Relaxed structures: Fe2NiSn3

In Fe2NiSn3, every Fe atom was replaced by Cr, Mn, Cu or Ru. Each began in the structure of Fe2NiSn3, and the atoms and the lattice relaxed within its symmetry.

Fe2NiSn3 (Cmmm), spin-polarized, relaxed in BEEF-vdW (VASP):
{"group": "Cmmm", "cell": {"a": 5.248, "b": 9.413, "c": 4.387}, "sites": [["Fe", "4e", 0.25, 0.25, 0], ["Ni", "2a", 0, 0, 0], ["Sn", "2b", 0, 0.5, 0], ["Sn", "4j", 0, 0.1659, 0.5]]}

Fe2NiSn3 (Cmmm), spin-polarized, relaxed in LDA (VASP):
{"group": "Cmmm", "cell": {"a": 5.138, "b": 9.032, "c": 4.241}, "sites": [["Fe", "4e", 0.25, 0.25, 0], ["Ni", "2a", 0, 0, 0], ["Sn", "2b", 0, 0.5, 0], ["Sn", "4j", 0, 0.1674, 0.5]]}

Fe2NiSn3 (Cmmm), spin-polarized, relaxed in HSE06 (our DFT code):
{"group": "Cmmm", "cell": {"a": 5.259, "b": 9.453, "c": 4.495}, "sites": [["Fe", "4e", 0.25, 0.25, 0], ["Ni", "2a", 0, 0, 0], ["Sn", "2b", 0, 0.5, 0], ["Sn", "4j", 0, 0.163, 0.5]]}

Fe2NiSn3 (Cmmm), spin-polarized, relaxed in vdW-DF-cx (SIESTA):
{"group": "Cmmm", "cell": {"a": 5.187, "b": 9.302, "c": 4.33}, "sites": [["Fe", "4e", 0.25, 0.25, 0], ["Ni", "2a", 0, 0, 0], ["Sn", "2b", 0, 0.5, 0], ["Sn", "4j", 0, 0.1654, 0.5]]}

Cr2NiSn3 (Cmmm), spin-polarized, relaxed in PBEsol (our DFT code):
{"group": "Cmmm", "cell": {"a": 5.581, "b": 9.098, "c": 4.367}, "sites": [["Cr", "4e", 0.25, 0.25, 0], ["Ni", "2a", 0, 0, 0], ["Sn", "2b", 0, 0.5, 0], ["Sn", "4j", 0, 0.1697, 0.5]]}

Cr2NiSn3 (Cmmm), spin-polarized, relaxed in BEEF-vdW (VASP):
{"group": "Cmmm", "cell": {"a": 5.743, "b": 9.244, "c": 4.497}, "sites": [["Cr", "4e", 0.25, 0.25, 0], ["Ni", "2a", 0, 0, 0], ["Sn", "2b", 0, 0.5, 0], ["Sn", "4j", 0, 0.1696, 0.5]]}

Cr2NiSn3 (Cmmm), spin-polarized, relaxed in HSE06 (our DFT code) (doubtful):
{"group": "Cmmm", "cell": {"a": 5.723, "b": 9.398, "c": 4.536}, "sites": [["Cr", "4e", 0.25, 0.25, 0], ["Ni", "2a", 0, 0, 0], ["Sn", "2b", 0, 0.5, 0], ["Sn", "4j", 0, 0.1645, 0.5]]}

Mn2NiSn3 (Cmmm), spin-polarized, relaxed in PBEsol (our DFT code):
{"group": "Cmmm", "cell": {"a": 5.294, "b": 9.111, "c": 4.366}, "sites": [["Mn", "4e", 0.25, 0.25, 0], ["Ni", "2a", 0, 0, 0], ["Sn", "2b", 0, 0.5, 0], ["Sn", "4j", 0, 0.1696, 0.5]]}

Mn2NiSn3 (Cmmm), spin-polarized, relaxed in BEEF-vdW (VASP):
{"group": "Cmmm", "cell": {"a": 5.399, "b": 9.369, "c": 4.485}, "sites": [["Mn", "4e", 0.25, 0.25, 0], ["Ni", "2a", 0, 0, 0], ["Sn", "2b", 0, 0.5, 0], ["Sn", "4j", 0, 0.1686, 0.5]]}

Mn2NiSn3 (Cmmm), spin-polarized, relaxed in HSE06 (our DFT code):
{"group": "Cmmm", "cell": {"a": 5.762, "b": 9.35, "c": 4.553}, "sites": [["Mn", "4e", 0.25, 0.25, 0], ["Ni", "2a", 0, 0, 0], ["Sn", "2b", 0, 0.5, 0], ["Sn", "4j", 0, 0.1621, 0.5]]}

Cu2NiSn3 (Cmmm), relaxed in PBEsol (our DFT code):
{"group": "Cmmm", "cell": {"a": 5.213, "b": 9.414, "c": 4.389}, "sites": [["Cu", "4e", 0.25, 0.25, 0], ["Ni", "2a", 0, 0, 0], ["Sn", "2b", 0, 0.5, 0], ["Sn", "4j", 0, 0.1595, 0.5]]}

Cu2NiSn3 (Cmmm), relaxed in BEEF-vdW (VASP):
{"group": "Cmmm", "cell": {"a": 5.336, "b": 9.674, "c": 4.511}, "sites": [["Cu", "4e", 0.25, 0.25, 0], ["Ni", "2a", 0, 0, 0], ["Sn", "2b", 0, 0.5, 0], ["Sn", "4j", 0, 0.1588, 0.5]]}

Cu2NiSn3 (Cmmm), relaxed in HSE06 (our DFT code):
{"group": "Cmmm", "cell": {"a": 5.22, "b": 9.543, "c": 4.431}, "sites": [["Cu", "4e", 0.25, 0.25, 0], ["Ni", "2a", 0, 0, 0], ["Sn", "2b", 0, 0.5, 0], ["Sn", "4j", 0, 0.158, 0.5]]}

Ru2NiSn3 (Cmmm), relaxed in PBEsol (our DFT code):
{"group": "Cmmm", "cell": {"a": 5.733, "b": 9.068, "c": 4.258}, "sites": [["Ni", "2a", 0, 0, 0], ["Ru", "4e", 0.25, 0.25, 0], ["Sn", "2b", 0, 0.5, 0], ["Sn", "4j", 0, 0.1687, 0.5]]}

Ru2NiSn3 (Cmmm), relaxed in BEEF-vdW (VASP):
{"group": "Cmmm", "cell": {"a": 5.847, "b": 9.233, "c": 4.332}, "sites": [["Ni", "2a", 0, 0, 0], ["Ru", "4e", 0.25, 0.25, 0], ["Sn", "2b", 0, 0.5, 0], ["Sn", "4j", 0, 0.1694, 0.5]]}

Ru2NiSn3 (Cmmm), relaxed in LDA (VASP):
{"group": "Cmmm", "cell": {"a": 5.713, "b": 8.997, "c": 4.221}, "sites": [["Ni", "2a", 0, 0, 0], ["Ru", "4e", 0.25, 0.25, 0], ["Sn", "2b", 0, 0.5, 0], ["Sn", "4j", 0, 0.1688, 0.5]]}

Ru2NiSn3 (Cmmm), relaxed in HSE06 (our DFT code):
{"group": "Cmmm", "cell": {"a": 5.782, "b": 9.036, "c": 4.243}, "sites": [["Ni", "2a", 0, 0, 0], ["Ru", "4e", 0.25, 0.25, 0], ["Sn", "2b", 0, 0.5, 0], ["Sn", "4j", 0, 0.1715, 0.5]]}

Ru2NiSn3 (Cmmm), relaxed in vdW-DF-cx (SIESTA):
{"group": "Cmmm", "cell": {"a": 5.748, "b": 9.162, "c": 4.323}, "sites": [["Ni", "2a", 0, 0, 0], ["Ru", "4e", 0.25, 0.25, 0], ["Sn", "2b", 0, 0.5, 0], ["Sn", "4j", 0, 0.1685, 0.5]]}

Ru2NiSn3 (Cmmm), held on the lattice of Fe2NiSn3, spin-polarized, relaxed in r2SCAN (our DFT code):
{"group": "Cmmm", "cell": {"a": 5.199, "b": 9.392, "c": 4.443}, "sites": [["Ni", "2a", 0, 0, 0], ["Ru", "4e", 0.25, 0.25, 0], ["Sn", "2b", 0, 0.5, 0], ["Sn", "4j", 0, 0.1596, 0.5]]}

Ru2NiSn3 (Cmmm), held on the lattice of Fe2NiSn3, spin-polarized, relaxed in PBEsol (our DFT code):
{"group": "Cmmm", "cell": {"a": 5.147, "b": 9.195, "c": 4.291}, "sites": [["Ni", "2a", 0, 0, 0], ["Ru", "4e", 0.25, 0.25, 0], ["Sn", "2b", 0, 0.5, 0], ["Sn", "4j", 0, 0.1589, 0.5]]}

Ru2NiSn3 (Cmmm), held on the lattice of Fe2NiSn3, spin-polarized, relaxed in BEEF-vdW (VASP):
{"group": "Cmmm", "cell": {"a": 5.247, "b": 9.413, "c": 4.388}, "sites": [["Ni", "2a", 0, 0, 0], ["Ru", "4e", 0.25, 0.25, 0], ["Sn", "2b", 0, 0.5, 0], ["Sn", "4j", 0, 0.1594, 0.5]]}

Ru2NiSn3 (Cmmm), held on the lattice of Fe2NiSn3, spin-polarized, relaxed in HSE06 (our DFT code):
{"group": "Cmmm", "cell": {"a": 5.259, "b": 9.453, "c": 4.495}, "sites": [["Ni", "2a", 0, 0, 0], ["Ru", "4e", 0.25, 0.25, 0], ["Sn", "2b", 0, 0.5, 0], ["Sn", "4j", 0, 0.1602, 0.5]]}
